Computed properties of TaNb2Co8Al (R3m)

The starting structure is that of Nb3Co8Al (R3m), with 1/3 of the Nb replaced by Ta in one ordered arrangement.

The geometry is from PBEsol (VASP, 450 eV cutoff) under symmetry constraints. Single-point runs followed with SCAN (VASP). Values from the machine-learned potential MACE-MPA-0 follow a separate relaxation.

Computing times, on virtual CPUs of a shared Intel Xeon server
Method | k-points | One run
PBEsol (VASP) | 8×8×8 | 3.8 min on 16 CPUs
SCAN (VASP) | 8×8×8 | 8.7 min on 16 CPUs
MACE-MPA-0 | n/a | under 1 s on 1 CPU
One run is the wall time to compute the 12-atom cell from scratch, at fixed geometry with those k-points, plus any analysis of its bands, orbitals and charges, which differs between methods.

The spins were started parallel, and another order may lie lower. The k-mesh alone can make changes of about 3% in the density of states, so its trend here is hardly resolved.

Method | Formation energy (eV/atom) | Spin moment per atom (μB) | Volume per atom (Å³) | Bulk modulus (GPa)
PBEsol | −0.252 | 0.00 | 11.97 | n/a
MACE-MPA-0 | −0.208 | n/a | 12.50 | 221
SCAN | n/a | 0.82 | n/a | n/a

It has no band gap in PBEsol, and the states at the Fermi level are mainly Co d. PBEsol in the program GPAW has no result, as it didn't converge within the allowed steps.

At 0 K, MACE-MPA-0 finds no imaginary vibration in a supercell of 48 atoms.

The crystal is trigonal (R3m). Its primitive cell in POSCAR format:
TaNb2Co8Al
1.0
0 4.0402 2.3326
0 0 4.6652
7.6219 1.3467 -2.3326
Al Co Nb Ta
1 8 2 1
Direct
0.1276 0.7449 0.6173
0.0589 0.3772 0.8133
0.563 0.3737 0.3105
0.5639 0.8722 0.8133
0.0632 0.8735 0.3105
0.8118 0.3763 0.5645
0.3125 0.375 0.0624
0.5639 0.3772 0.8133
0.0632 0.3737 0.3105
0.6217 0.7565 0.1348
0.4968 0.0064 0.5097
0.0034 0.9932 0.9899